Relaxed structures: ScZrPd4Ga2

In ScZrPd4Ga2, one Pd atom in 16 (next to 3 Ga, 4 Pd, 3 Sc and 1 Zr) was replaced by Ag, Pt or Au. All runs used one cell of 32 atoms, in which the atoms and the lattice relaxed.

ScZrPd4Ga2 (P-6m2), relaxed in HSE06:
{"group": "P-6m2", "cell": {"a": 4.291, "c": 8.55}, "sites": [["Ga", "2i", "2/3", "1/3", 0.2461], ["Pd", "2g", 0, 0, 0.3371], ["Pd", "2h", "1/3", "2/3", 0.167], ["Sc", "1a", 0, 0, 0], ["Zr", "1d", "1/3", "2/3", 0.5]]}

Ag substituting for Pd (next to 3 Ga, 4 Pd, 3 Sc and 1 Zr) in ScZrPd4Ga2 (P-6m2), 1 in 16, relaxed in r2SCAN:
{"group": "P3m1", "cell": {"a": 8.586, "c": 8.572}, "sites": [["Ag", "1a", 0, 0, 0.1576], ["Ga", "1b", "1/3", "2/3", 0.2468], ["Ga", "1b", "1/3", "2/3", 0.7471], ["Ga", "3d", 0.3325, 0.1662, 0.7559], ["Ga", "3d", 0.3383, 0.1691, 0.2543], ["Pd", "1a", 0, 0, 0.8351], ["Pd", "1c", "2/3", "1/3", 0.3398], ["Pd", "1c", "2/3", "1/3", 0.6641], ["Pd", "3d", 0.0002, 0.5001, 0.8329], ["Pd", "3d", 0.1657, 0.3315, 0.3353], ["Pd", "3d", 0.1664, 0.3327, 0.6614], ["Pd", "3d", 0.5002, 0.0003, 0.166], ["Sc", "1c", "2/3", "1/3", 0.0011], ["Sc", "3d", 0.1725, 0.3451, 0.9959], ["Zr", "1a", 0, 0, 0.5029], ["Zr", "3d", 0.0003, 0.5002, 0.5001]]}

Ag substituting for Pd (next to 3 Ga, 4 Pd, 3 Sc and 1 Zr) in ScZrPd4Ga2 (P-6m2), 1 in 16, relaxed in PBEsol:
{"group": "P3m1", "cell": {"a": 8.544, "c": 8.484}, "sites": [["Ag", "1a", 0, 0, 0.158], ["Ga", "1b", "1/3", "2/3", 0.2483], ["Ga", "1b", "1/3", "2/3", 0.7459], ["Ga", "3d", 0.3325, 0.1663, 0.7555], ["Ga", "3d", 0.3376, 0.1688, 0.2544], ["Pd", "1a", 0, 0, 0.8347], ["Pd", "1c", "2/3", "1/3", 0.3394], ["Pd", "1c", "2/3", "1/3", 0.6643], ["Pd", "3d", 0.0003, 0.5001, 0.8331], ["Pd", "3d", 0.166, 0.3319, 0.3352], ["Pd", "3d", 0.1663, 0.3327, 0.6617], ["Pd", "3d", 0.5002, 0.0004, 0.1658], ["Sc", "1c", "2/3", "1/3", 0.0011], ["Sc", "3d", 0.1724, 0.3449, 0.9962], ["Zr", "1a", 0, 0, 0.5024], ["Zr", "3d", 0.0002, 0.5001, 0.5001]]}

Ag substituting for Pd (next to 3 Ga, 4 Pd, 3 Sc and 1 Zr) in ScZrPd4Ga2 (P-6m2), 1 in 16, relaxed in HSE06:
{"group": "P3m1", "cell": {"a": 8.601, "c": 8.563}, "sites": [["Ag", "1a", 0, 0, 0.8422], ["Ga", "1b", "1/3", "2/3", 0.2563], ["Ga", "1b", "1/3", "2/3", 0.7516], ["Ga", "3d", 0.3322, 0.1661, 0.2439], ["Ga", "3d", 0.3387, 0.1693, 0.7446], ["Pd", "1a", 0, 0, 0.1661], ["Pd", "1c", "2/3", "1/3", 0.3355], ["Pd", "1c", "2/3", "1/3", 0.6605], ["Pd", "3d", 0.0004, 0.5002, 0.1684], ["Pd", "3d", 0.1656, 0.3313, 0.6651], ["Pd", "3d", 0.1663, 0.3326, 0.3385], ["Pd", "3d", 0.5002, 0.0004, 0.8328], ["Sc", "1c", "2/3", "1/3", 0.9985], ["Sc", "3d", 0.1733, 0.3467, 0.0044], ["Zr", "1a", 0, 0, 0.4965], ["Zr", "3d", 0.5001, 0.0002, 0.4999]]}

Pt substituting for Pd (next to 3 Ga, 4 Pd, 3 Sc and 1 Zr) in ScZrPd4Ga2 (P-6m2), 1 in 16, relaxed in r2SCAN:
{"group": "P3m1", "cell": {"a": 8.564, "c": 8.573}, "sites": [["Ga", "1b", "1/3", "2/3", 0.2434], ["Ga", "1b", "1/3", "2/3", 0.7588], ["Ga", "3d", 0.3336, 0.1668, 0.2434], ["Ga", "3d", 0.3338, 0.1669, 0.7531], ["Pd", "1a", 0, 0, 0.8321], ["Pd", "1c", "2/3", "1/3", 0.3377], ["Pd", "1c", "2/3", "1/3", 0.6624], ["Pd", "3d", 0.0002, 0.5001, 0.1659], ["Pd", "3d", 0.1669, 0.3338, 0.6631], ["Pd", "3d", 0.1673, 0.3346, 0.3388], ["Pd", "3d", 0.5002, 0.0003, 0.8346], ["Pt", "1a", 0, 0, 0.1654], ["Sc", "1c", "2/3", "1/3", 0.9994], ["Sc", "3d", 0.1646, 0.3293, 0.0014], ["Zr", "1a", 0, 0, 0.4996], ["Zr", "3d", 0.0005, 0.5003, 0.5]]}

Pt substituting for Pd (next to 3 Ga, 4 Pd, 3 Sc and 1 Zr) in ScZrPd4Ga2 (P-6m2), 1 in 16, relaxed in PBEsol:
{"group": "P3m1", "cell": {"a": 8.524, "c": 8.487}, "sites": [["Ga", "1b", "1/3", "2/3", 0.2437], ["Ga", "1b", "1/3", "2/3", 0.7584], ["Ga", "3d", 0.3337, 0.1669, 0.7527], ["Ga", "3d", 0.334, 0.167, 0.2442], ["Pd", "1a", 0, 0, 0.8326], ["Pd", "1c", "2/3", "1/3", 0.3375], ["Pd", "1c", "2/3", "1/3", 0.6627], ["Pd", "3d", 0.0003, 0.5001, 0.1658], ["Pd", "3d", 0.1669, 0.3339, 0.6633], ["Pd", "3d", 0.1672, 0.3344, 0.3384], ["Pd", "3d", 0.5002, 0.0004, 0.8346], ["Pt", "1a", 0, 0, 0.1652], ["Sc", "1c", "2/3", "1/3", 0.9994], ["Sc", "3d", 0.1649, 0.3298, 0.0012], ["Zr", "1a", 0, 0, 0.4998], ["Zr", "3d", 0.0005, 0.5003, 0.5]]}

Pt substituting for Pd (next to 3 Ga, 4 Pd, 3 Sc and 1 Zr) in ScZrPd4Ga2 (P-6m2), 1 in 16, relaxed in HSE06:
{"group": "P3m1", "cell": {"a": 8.579, "c": 8.557}, "sites": [["Ga", "1a", 0, 0, 0.2402], ["Ga", "1a", 0, 0, 0.7566], ["Ga", "3d", 0.0004, 0.5002, 0.2482], ["Ga", "3d", 0.5, 0, 0.756], ["Pd", "1b", "1/3", "2/3", 0.3372], ["Pd", "1b", "1/3", "2/3", 0.6627], ["Pd", "1c", "2/3", "1/3", 0.1683], ["Pd", "3d", 0.1666, 0.3331, 0.8329], ["Pd", "3d", 0.1669, 0.3337, 0.1666], ["Pd", "3d", 0.3322, 0.1661, 0.6616], ["Pd", "3d", 0.3328, 0.1664, 0.3366], ["Pt", "1c", "2/3", "1/3", 0.8328], ["Sc", "1b", "1/3", "2/3", 0.0008], ["Sc", "3d", 0.3385, 0.1692, 0.9984], ["Zr", "1c", "2/3", "1/3", 0.5003], ["Zr", "3d", 0.1662, 0.3324, 0.5001]]}

Au substituting for Pd (next to 3 Ga, 4 Pd, 3 Sc and 1 Zr) in ScZrPd4Ga2 (P-6m2), 1 in 16, relaxed in r2SCAN:
{"group": "P3m1", "cell": {"a": 8.579, "c": 8.581}, "sites": [["Au", "1a", 0, 0, 0.843], ["Ga", "1b", "1/3", "2/3", 0.247], ["Ga", "1b", "1/3", "2/3", 0.7575], ["Ga", "3d", 0.3334, 0.1667, 0.2467], ["Ga", "3d", 0.3379, 0.1689, 0.7472], ["Pd", "1a", 0, 0, 0.1683], ["Pd", "1c", "2/3", "1/3", 0.336], ["Pd", "1c", "2/3", "1/3", 0.6599], ["Pd", "3d", 0.0001, 0.5, 0.1661], ["Pd", "3d", 0.1667, 0.3333, 0.6631], ["Pd", "3d", 0.1667, 0.3334, 0.338], ["Pd", "3d", 0.5, 0.0001, 0.8337], ["Sc", "1c", "2/3", "1/3", 0.9993], ["Sc", "3d", 0.1697, 0.3394, 0.0026], ["Zr", "1a", 0, 0, 0.4984], ["Zr", "3d", 0.0008, 0.5004, 0.4995]]}

Au substituting for Pd (next to 3 Ga, 4 Pd, 3 Sc and 1 Zr) in ScZrPd4Ga2 (P-6m2), 1 in 16, relaxed in PBEsol:
{"group": "P3m1", "cell": {"a": 8.54, "c": 8.492}, "sites": [["Au", "1a", 0, 0, 0.8426], ["Ga", "1b", "1/3", "2/3", 0.2476], ["Ga", "1b", "1/3", "2/3", 0.757], ["Ga", "3d", 0.3333, 0.1667, 0.2475], ["Ga", "3d", 0.3377, 0.1689, 0.746], ["Pd", "1a", 0, 0, 0.1682], ["Pd", "1c", "2/3", "1/3", 0.3357], ["Pd", "1c", "2/3", "1/3", 0.6601], ["Pd", "3d", 0.0001, 0.5, 0.1661], ["Pd", "3d", 0.1667, 0.3334, 0.3379], ["Pd", "3d", 0.1668, 0.3336, 0.6635], ["Pd", "3d", 0.5001, 0.0002, 0.8339], ["Sc", "1c", "2/3", "1/3", 0.9992], ["Sc", "3d", 0.1697, 0.3393, 0.0025], ["Zr", "1a", 0, 0, 0.4987], ["Zr", "3d", 0.001, 0.5005, 0.4996]]}

Au substituting for Pd (next to 3 Ga, 4 Pd, 3 Sc and 1 Zr) in ScZrPd4Ga2 (P-6m2), 1 in 16, relaxed in HSE06:
{"group": "P3m1", "cell": {"a": 8.593, "c": 8.57}, "sites": [["Au", "1c", "2/3", "1/3", 0.8415], ["Ga", "1a", 0, 0, 0.2467], ["Ga", "1a", 0, 0, 0.7587], ["Ga", "3d", 0.0047, 0.5023, 0.7455], ["Ga", "3d", 0.5001, 0.0001, 0.2482], ["Pd", "1b", "1/3", "2/3", 0.3356], ["Pd", "1b", "1/3", "2/3", 0.6603], ["Pd", "1c", "2/3", "1/3", 0.1682], ["Pd", "3d", 0.1666, 0.3331, 0.1673], ["Pd", "3d", 0.1668, 0.3335, 0.8326], ["Pd", "3d", 0.3333, 0.1667, 0.3379], ["Pd", "3d", 0.3335, 0.1668, 0.6635], ["Sc", "1b", "1/3", "2/3", 0.9993], ["Sc", "3d", 0.3278, 0.1639, 0.0027], ["Zr", "1c", "2/3", "1/3", 0.4977], ["Zr", "3d", 0.1661, 0.3323, 0.4995]]}
